Relaxed structures: TiN

Films of TiN with (001) faces were cut to different thicknesses. Each has the bulk's composition, and bare surfaces. The in-plane lattice was held at the bulk's, and all atoms relaxed.

The (001) surface of TiN (Fm-3m), 4.3 Å film, relaxed in PBE (Quantum ESPRESSO):
4
Lattice="3.0035 0 0 0 3.0035 0 0 0 15.1256" pbc="T T F"
N 0 0 6.473
Ti 1.502 1.502 6.603
Ti 0 0 8.523
N 1.502 1.502 8.653

The (001) surface of TiN (Fm-3m), 12.8 Å film, relaxed in PBE (Quantum ESPRESSO):
12
Lattice="3.0035 0 0 0 3.0035 0 0 0 23.6278" pbc="T T F"
N 0 0 6.446
Ti 1.502 1.502 6.628
Ti 0 0 8.644
N 1.502 1.502 8.614
Ti 1.502 1.502 10.72
N 0 0 10.777
Ti 0 0 12.908
N 1.502 1.502 12.851
N 0 0 15.014
Ti 1.502 1.502 14.983
Ti 0 0 16.999
N 1.502 1.502 17.182

The (001) surface of TiN (Fm-3m), 17.0 Å film, relaxed in PBE (Quantum ESPRESSO):
16
Lattice="3.0035 0 0 0 3.0035 0 0 0 27.8789" pbc="T T F"
N 0 0 6.438
Ti 1.502 1.502 6.617
Ti 0 0 8.629
N 1.502 1.502 8.617
Ti 1.502 1.502 10.739
N 0 0 10.759
Ti 0 0 12.896
N 1.502 1.502 12.858
N 0 0 15.021
Ti 1.502 1.502 14.983
Ti 0 0 17.14
N 1.502 1.502 17.12
N 0 0 19.262
Ti 1.502 1.502 19.25
Ti 0 0 21.262
N 1.502 1.502 21.441
